Computed properties of Hf2Ir2Co2SnAl (P-4m2)

Hf2Ir2Co2SnAl was built from Hf2Ir2Co2InAl (P-4m2) by replacing In by Sn.

Structure relaxed by PBEsol in the program VASP. Also run on that structure: MS0 (VASP). Relaxed separately: the machine-learned potential PET-OMat-S.

Computing times, on virtual CPUs of a shared Intel Xeon server
Method | k-points | One run
PBEsol (VASP) | 9×9×6 | not given
MS0 (VASP) | 9×9×6 | not given
SCAN (GPAW) | 9×9×6 | 8.9 min on 8 CPUs
PET-OMat-S | n/a | under 1 s on 1 CPU
PBEsol+DMFT (w2dynamics) | 10×10×6 | not given
One run is the wall time to compute the 8-atom cell from scratch, at fixed geometry with those k-points, plus any analysis of its bands, orbitals and charges, which differs between methods. DMFT's k-points and times are for primitive cells, which can have fewer atoms, and one run covers its bands and all the iterations of its loop.

The anisotropy is the energy with the spins across an axis, as a mean over such directions, less that with them along it. Here that axis is the crystal's main axis of symmetry. It is the spin-orbit part alone, with no dipolar or shape energy, for a perfectly ordered crystal at 0 K, from the magnetic force theorem on a finer k-mesh than the one listed (in the first method, 15×15×10). In tests on 17 metals, PBEsol gave the measured sign for 16, but came within a factor of two for only 10. MS0 is the first meta-GGA “made simple”. Bulk Hf2Ir2Co2SnAl was computed with parallel spins. At its relaxed geometry under PBEsol, one antiparallel start ends about 15 meV per magnetic atom higher, and no other order was tried.

Formation energy (eV/atom): PBEsol gives −0.655, PET-OMat-S gives −0.647
Spin moment per atom (μB): PBEsol gives 0.37, MS0 gives 0.37
Volume per atom (Å³): PBEsol gives 15.26, PET-OMat-S gives 15.80
Magnetocrystalline anisotropy (positive for an easy axis), in meV/atom: PBEsol gives 0.042

It has no band gap in PBEsol, and the states at the Fermi level are mainly Co d and Ir d. Dynamical mean-field theory (PBEsol+DMFT in w2dynamics; U = 7.3 eV and J = 0.88 eV on Co d) describes the paramagnet at 600 K. Such results depend on U and J. The paramagnet is a metal whose quasiparticles are damped, so its mass enhancement is rough. It has a mass enhancement of 3.2 and unscreened d moments of up to 1.0 μB.

At 0 K, PET-OMat-S finds no imaginary vibration in a supercell of 64 atoms.

data_Hf2Ir2Co2SnAl
_symmetry_space_group_name_H-M 'P-4m2'
_symmetry_Int_Tables_number 115
_cell_length_a 4.412
_cell_length_b 4.412
_cell_length_c 6.27
_cell_angle_alpha 90
_cell_angle_beta 90
_cell_angle_gamma 90
loop_
_atom_site_label
_atom_site_fract_x
_atom_site_fract_y
_atom_site_fract_z
Al1 0 0 0.5
Co1 0 0.5 0.2595
Sn1 0.5 0.5 0
Hf1 0 0 0
Hf2 0.5 0.5 0.5
Ir1 0.5 0 0.2604